Relaxed structures: MnFeCo

Shear strain was applied to MnFeCo between [100] and [001]. The strain is the decrease of the right angle between them, in hundredths of a radian. Only the atoms relaxed in the strained cells.

MnFeCo (I4mm), +1.12% shear strain between [100] and [001], spin-polarized, relaxed in PBE (VASP) (doubtful):
{"group": "Cm", "cell": {"a": 10.922, "b": 2.464, "c": 2.464, "beta": 102.4}, "sites": [["Co", "2a", 0.3313, 0, 0.3294], ["Fe", "2a", 0.0001, 0, 0.0006], ["Mn", "2a", 0.1686, 0.5, 0.67]]}

MnFeCo (I4mm), +2.25% shear strain between [100] and [001], spin-polarized, relaxed in PBE (VASP) (doubtful):
{"group": "Cm", "cell": {"a": 10.895, "b": 2.464, "c": 2.464, "beta": 101.78}, "sites": [["Co", "2a", 0.3313, 0, 0.3275], ["Fe", "2a", 0.0001, 0, 0.0011], ["Mn", "2a", 0.1686, 0.5, 0.6714]]}

MnFeCo (I4mm), +3.38% shear strain between [100] and [001], spin-polarized, relaxed in PBE (VASP) (doubtful):
{"group": "Cm", "cell": {"a": 10.869, "b": 2.464, "c": 2.465, "beta": 101.16}, "sites": [["Co", "2a", 0.3312, 0, 0.3254], ["Fe", "2a", 0.0001, 0, 0.0017], ["Mn", "2a", 0.1687, 0.5, 0.673]]}
